Relaxed structures: CsH2PO4

In CsH2PO4, one P atom in 4 was replaced by Si, Ge or Sn. All runs used one cell of 32 atoms, in which the atoms and the lattice relaxed.

Si substituting for P in CsH2PO4 (P21/m), 1 in 4, spin-polarized, relaxed in PBE:
32
Lattice="5.0376 6.4617 -0.2432 -5.0376 6.4617 0.2432 -2.8768 0 8.1229" pbc="T T T"
O 1.682 6.064 0.858
O 1.682 10.09 0.858
O 1.84 3.527 1.041
O -3.198 6.166 1.284
P 1.988 4.868 1.784
P -3.049 4.825 2.027
Cs -0.396 1.615 2.129
Cs -0.395 8.077 2.37
O -1.692 4.703 2.729
H -0.054 4.817 2.747
H -0.054 11.338 2.747
O -1.692 11.451 2.729
O 0.916 4.905 2.994
O -4.121 4.788 3.237
O -1.31 1.615 5.062
O -3.82 8.077 5.117
O 1.191 8.077 5.123
H -2.287 1.615 5.321
H -2.868 8.077 5.417
O -1.298 8.077 5.756
Cs -2.494 4.877 5.956
Cs -2.494 11.277 5.956
Si -5.011 8.077 6.243
P 0.144 8.077 6.217
O -4.86 6.703 7.138
O 0.449 6.79 7.135
O -4.86 9.451 7.138
O -4.589 2.903 7.378
H -0.246 6.536 7.843
H -5.321 6.554 8.017
H -5.321 9.6 8.017
H -5.283 3.156 8.086

Ge substituting for P in CsH2PO4 (P21/m), 1 in 4, spin-polarized, relaxed in PBE:
32
Lattice="5.0789 6.5532 -0.2478 -5.0789 6.5532 0.2478 -2.9105 0 8.0752" pbc="T T T"
H 2.337 6.5 0.252
H 2.337 9.883 0.252
O 1.676 3.737 0.775
O -3.403 6.093 1.023
O 1.778 6.295 1.083
O 1.778 10.088 1.083
P 2.006 4.853 1.762
Cs -0.364 1.638 1.991
P -3.073 4.977 2.01
Cs -0.492 8.192 2.367
H -0.063 4.917 2.688
O -1.717 5.058 2.689
O -1.717 11.325 2.689
H -0.063 11.466 2.688
O 0.913 4.89 2.94
O -4.166 4.94 3.187
O -1.292 1.638 4.923
O -3.724 8.192 4.9
H -2.784 8.192 5.227
O 1.305 8.192 5.181
H -2.229 1.638 5.3
O -1.206 8.192 5.487
Cs -2.508 4.842 5.91
Cs -2.508 11.541 5.91
Ge -4.93 8.192 6.192
P 0.165 8.192 6.214
O -4.692 6.704 7.136
O 0.235 6.893 7.064
O -4.692 9.679 7.136
O -4.844 2.937 7.312
H -5.316 6.54 7.916
H -5.316 9.843 7.916
